Relaxed structures: PbSn2S3

In PbSn2S3, one Pb atom in 4 was replaced by Ag, In or Sb. All runs used one cell of 24 atoms, in which the atoms and the lattice relaxed.

PbSn2S3 (P-3m1), relaxed in PBEsol (VASP):
{"group": "P-3m1", "cell": {"a": 4.086, "c": 10.044}, "sites": [["Pb", "1a", 0, 0, 0], ["S", "1b", 0, 0, 0.5], ["S", "2d", "1/3", "2/3", 0.8252], ["Sn", "2d", "1/3", "2/3", 0.3369]]}

Ag substituting for Pb in PbSn2S3 (P-3m1), 1 in 4, relaxed in PBEsol (VASP):
{"group": "P-3m1", "cell": {"a": 8.051, "c": 10.046}, "sites": [["Ag", "1a", 0, 0, 0], ["Pb", "3e", 0, 0.5, 0], ["S", "1b", 0, 0, 0.5], ["S", "2d", "1/3", "2/3", 0.825], ["S", "3f", 0, 0.5, 0.5], ["S", "6i", 0.1605, 0.3209, 0.168], ["Sn", "2d", "1/3", "2/3", 0.3294], ["Sn", "6i", 0.165, 0.3301, 0.6666]]}

In substituting for Pb in PbSn2S3 (P-3m1), 1 in 4, relaxed in PBEsol (VASP):
{"group": "P-3m1", "cell": {"a": 8.112, "c": 10.091}, "sites": [["In", "1a", 0, 0, 0], ["Pb", "3e", 0, 0.5, 0], ["S", "1b", 0, 0, 0.5], ["S", "2d", "1/3", "2/3", 0.8251], ["S", "3f", 0, 0.5, 0.5], ["S", "6i", 0.165, 0.3299, 0.1733], ["Sn", "2d", "1/3", "2/3", 0.3319], ["Sn", "6i", 0.1666, 0.3332, 0.6633]]}

Sb substituting for Pb in PbSn2S3 (P-3m1), 1 in 4, relaxed in PBEsol (VASP):
24
Lattice="8.265 0.0204 0.0151 -4.1148 7.1645 -0.0133 0.0185 -0.0082 9.87" pbc="T T T"
Pb 2.046 3.604 0.039
Sb 8.143 0.087 0.056
S -0.055 2.185 1.582
S 2.224 6.136 1.584
S 4.203 2.361 1.716
S -2.055 5.974 1.718
Sn 2.054 1.169 3.337
Sn -0.11 4.848 3.318
Sn 4.16 4.813 3.339
Sn 6.16 1.228 3.35
S -1.998 3.685 4.864
S -4.036 7.116 4.909
S -0.042 7.065 4.862
S 2.145 3.551 5.001
Sn -2.084 5.986 6.55
Sn 0.031 2.409 6.559
Sn 4.03 2.459 6.602
Sn 2.073 5.946 6.558
S 2.075 1.267 8.146
S 0.085 4.739 8.13
S 4.09 4.749 8.144
S 6.378 1.11 8.304
Pb 4.112 0.019 9.869
Pb 6.187 3.612 9.87
